Relaxed structures: Nb5Si3

In Nb5Si3, one Si atom in 12 was replaced by Fe or Co. All runs used one cell of 32 atoms, in which the atoms and the lattice relaxed.

Fe substituting for Si in Nb5Si3 (P63/mcm), 1 in 12, relaxed in r2SCAN:
{"group": "Amm2", "cell": {"a": 10.487, "b": 13.18, "c": 7.491}, "sites": [["Fe", "2b", 0.5, 0, 0.5932], ["Nb", "2a", 0, 0, 0.2528], ["Nb", "2b", 0.5, 0, 0.2515], ["Nb", "4c", 0.2521, 0, 0.7584], ["Nb", "4d", 0, 0.1281, 0.8751], ["Nb", "4e", 0.5, 0.1247, 0.8642], ["Nb", "8f", 0.1252, 0.1658, 0.501], ["Nb", "8f", 0.2462, 0.1246, 0.1244], ["Nb", "8f", 0.376, 0.1671, 0.5012], ["Si", "2a", 0, 0, 0.6105], ["Si", "4c", 0.2577, 0, 0.3985], ["Si", "4d", 0, 0.1967, 0.1978], ["Si", "4e", 0.5, 0.1938, 0.1928], ["Si", "8f", 0.2511, 0.197, 0.8031]]}

Fe substituting for Si in Nb5Si3 (P63/mcm), 1 in 12, relaxed in PBEsol:
{"group": "Amm2", "cell": {"a": 10.417, "b": 13.084, "c": 7.458}, "sites": [["Fe", "2b", 0.5, 0, 0.5932], ["Nb", "2a", 0, 0, 0.252], ["Nb", "2b", 0.5, 0, 0.2512], ["Nb", "4c", 0.2535, 0, 0.7563], ["Nb", "4d", 0, 0.127, 0.8766], ["Nb", "4e", 0.5, 0.124, 0.8651], ["Nb", "8f", 0.1252, 0.1658, 0.5011], ["Nb", "8f", 0.2462, 0.1244, 0.1244], ["Nb", "8f", 0.3761, 0.1671, 0.5011], ["Si", "2a", 0, 0, 0.6103], ["Si", "4c", 0.2572, 0, 0.3978], ["Si", "4d", 0, 0.1971, 0.1983], ["Si", "4e", 0.5, 0.1942, 0.193], ["Si", "8f", 0.2508, 0.1969, 0.8033]]}

Fe substituting for Si in Nb5Si3 (P63/mcm), 1 in 12, relaxed in r2SCAN+rVV10:
{"group": "Amm2", "cell": {"a": 10.461, "b": 13.155, "c": 7.477}, "sites": [["Fe", "2b", 0.5, 0, 0.5937], ["Nb", "2a", 0, 0, 0.2516], ["Nb", "2b", 0.5, 0, 0.2508], ["Nb", "4c", 0.2515, 0, 0.7593], ["Nb", "4d", 0, 0.1278, 0.8749], ["Nb", "4e", 0.5, 0.1244, 0.8648], ["Nb", "8f", 0.1252, 0.1658, 0.5008], ["Nb", "8f", 0.2465, 0.1243, 0.1242], ["Nb", "8f", 0.3761, 0.167, 0.5012], ["Si", "2a", 0, 0, 0.6098], ["Si", "4c", 0.2575, 0, 0.3989], ["Si", "4d", 0, 0.1967, 0.1976], ["Si", "4e", 0.5, 0.194, 0.1931], ["Si", "8f", 0.2511, 0.1972, 0.803]]}

Fe substituting for Si in Nb5Si3 (P63/mcm), 1 in 12, relaxed in HSE06:
{"group": "Amm2", "cell": {"a": 10.447, "b": 13.148, "c": 7.451}, "sites": [["Fe", "2b", 0.5, 0, 0.6011], ["Nb", "2a", 0, 0, 0.2545], ["Nb", "2b", 0.5, 0, 0.2517], ["Nb", "4c", 0.2483, 0, 0.768], ["Nb", "4d", 0, 0.13, 0.8716], ["Nb", "4e", 0.5, 0.1245, 0.8617], ["Nb", "8f", 0.125, 0.166, 0.5003], ["Nb", "8f", 0.2458, 0.1229, 0.1221], ["Nb", "8f", 0.3762, 0.1668, 0.5011], ["Si", "2a", 0, 0, 0.6101], ["Si", "4c", 0.2574, 0, 0.4005], ["Si", "4d", 0, 0.1954, 0.1959], ["Si", "4e", 0.5, 0.1933, 0.1921], ["Si", "8f", 0.2521, 0.1979, 0.8022]]}

Co substituting for Si in Nb5Si3 (P63/mcm), 1 in 12, relaxed in r2SCAN:
{"group": "Amm2", "cell": {"a": 10.479, "b": 13.163, "c": 7.508}, "sites": [["Co", "2b", 0.5, 0, 0.5899], ["Nb", "2a", 0, 0, 0.2555], ["Nb", "2b", 0.5, 0, 0.2502], ["Nb", "4c", 0.2602, 0, 0.7549], ["Nb", "4d", 0, 0.1267, 0.879], ["Nb", "4e", 0.5, 0.1256, 0.8649], ["Nb", "8f", 0.1253, 0.1658, 0.5019], ["Nb", "8f", 0.2435, 0.1251, 0.1245], ["Nb", "8f", 0.3759, 0.1678, 0.4995], ["Si", "2a", 0, 0, 0.6131], ["Si", "4c", 0.2561, 0, 0.3966], ["Si", "4d", 0, 0.1975, 0.1999], ["Si", "4e", 0.5, 0.1939, 0.1919], ["Si", "8f", 0.2509, 0.1966, 0.8033]]}

Co substituting for Si in Nb5Si3 (P63/mcm), 1 in 12, relaxed in PBEsol:
{"group": "Amm2", "cell": {"a": 10.411, "b": 13.072, "c": 7.469}, "sites": [["Co", "2b", 0.5, 0, 0.5918], ["Nb", "2a", 0, 0, 0.2538], ["Nb", "2b", 0.5, 0, 0.2505], ["Nb", "4c", 0.2593, 0, 0.7544], ["Nb", "4d", 0, 0.126, 0.8788], ["Nb", "4e", 0.5, 0.125, 0.8659], ["Nb", "8f", 0.1253, 0.1659, 0.5016], ["Nb", "8f", 0.2445, 0.1248, 0.1243], ["Nb", "8f", 0.3761, 0.1674, 0.4999], ["Si", "2a", 0, 0, 0.6117], ["Si", "4c", 0.2554, 0, 0.3965], ["Si", "4d", 0, 0.1975, 0.1996], ["Si", "4e", 0.5, 0.1944, 0.1925], ["Si", "8f", 0.2508, 0.1967, 0.8033]]}

Co substituting for Si in Nb5Si3 (P63/mcm), 1 in 12, relaxed in r2SCAN+rVV10:
{"group": "Amm2", "cell": {"a": 10.453, "b": 13.137, "c": 7.493}, "sites": [["Co", "2b", 0.5, 0, 0.5902], ["Nb", "2a", 0, 0, 0.2546], ["Nb", "2b", 0.5, 0, 0.2495], ["Nb", "4c", 0.2595, 0, 0.7556], ["Nb", "4d", 0, 0.1264, 0.8789], ["Nb", "4e", 0.5, 0.1254, 0.8653], ["Nb", "8f", 0.1253, 0.1658, 0.5018], ["Nb", "8f", 0.2439, 0.1249, 0.1243], ["Nb", "8f", 0.376, 0.1676, 0.4997], ["Si", "2a", 0, 0, 0.6124], ["Si", "4c", 0.2561, 0, 0.397], ["Si", "4d", 0, 0.1976, 0.1998], ["Si", "4e", 0.5, 0.1941, 0.1922], ["Si", "8f", 0.2508, 0.1968, 0.8032]]}

Co substituting for Si in Nb5Si3 (P63/mcm), 1 in 12, relaxed in HSE06:
{"group": "Amm2", "cell": {"a": 10.438, "b": 13.127, "c": 7.476}, "sites": [["Co", "2b", 0.5, 0, 0.5878], ["Nb", "2a", 0, 0, 0.2581], ["Nb", "2b", 0.5, 0, 0.2522], ["Nb", "4c", 0.2637, 0, 0.7572], ["Nb", "4d", 0, 0.1273, 0.8801], ["Nb", "4e", 0.5, 0.1266, 0.8623], ["Nb", "8f", 0.1252, 0.1656, 0.5023], ["Nb", "8f", 0.2412, 0.1246, 0.1235], ["Nb", "8f", 0.3758, 0.1681, 0.499], ["Si", "2a", 0, 0, 0.615], ["Si", "4c", 0.2565, 0, 0.3971], ["Si", "4d", 0, 0.1974, 0.2006], ["Si", "4e", 0.5, 0.193, 0.1903], ["Si", "8f", 0.2509, 0.1967, 0.8031]]}
